Relaxed structures: GeSb2STe3

Sheets with different numbers of (0001) layers were taken from layered GeSb2STe3, stacked as in the bulk. Indices refer to the conventional cell of the ordered crystal (R3m). Each sheet stands free in vacuum, and its atoms and in-plane lattice relaxed.

GeSb2STe3 (R3m), relaxed in rev-vdW-DF2 (Quantum ESPRESSO):
{"group": "R3m", "cell": {"a": 4.194, "c": 39.98}, "sites": [["Ge", "3a", 0, 0, 0.5764], ["S", "3a", 0, 0, 0.2902], ["Sb", "3a", 0, 0, 0.4264], ["Sb", "3a", 0, 0, 0.9905], ["Te", "3a", 0, 0, 0.137], ["Te", "3a", 0, 0, 0.7063], ["Te", "3a", 0, 0, 0.8732]]}

A sheet of GeSb2STe3 (R3m), 1 layer, relaxed in rev-vdW-DF2 (Quantum ESPRESSO):
7
Lattice="4.1584 0 0 -2.0792 3.6013 0 0 0 23.5433" pbc="T T F"
Te 0 0 6.468
Sb 2.079 1.2 8.245
Te 0 2.401 10.325
Sb 0 0 12.366
S 2.079 1.2 13.689
Ge 0 2.401 15.642
Te 0 0 17.095

A sheet of GeSb2STe3 (R3m), 2 layers, relaxed in rev-vdW-DF2 (Quantum ESPRESSO):
14
Lattice="4.1763 0 0 -2.0882 3.6168 0 0 0 36.829" pbc="T T F"
Te 0 0 6.403
Sb 2.088 1.206 8.159
Te 0 2.411 10.246
Sb 0 0 12.258
S 2.088 1.206 13.587
Ge 0 2.411 15.498
Te 0 0 16.956
Te 2.088 1.206 19.869
Sb 0 2.411 21.644
Te 0 0 23.73
Sb 2.088 1.206 25.75
S 0 2.411 27.066
Ge 0 0 29.026
Te 2.088 1.206 30.468
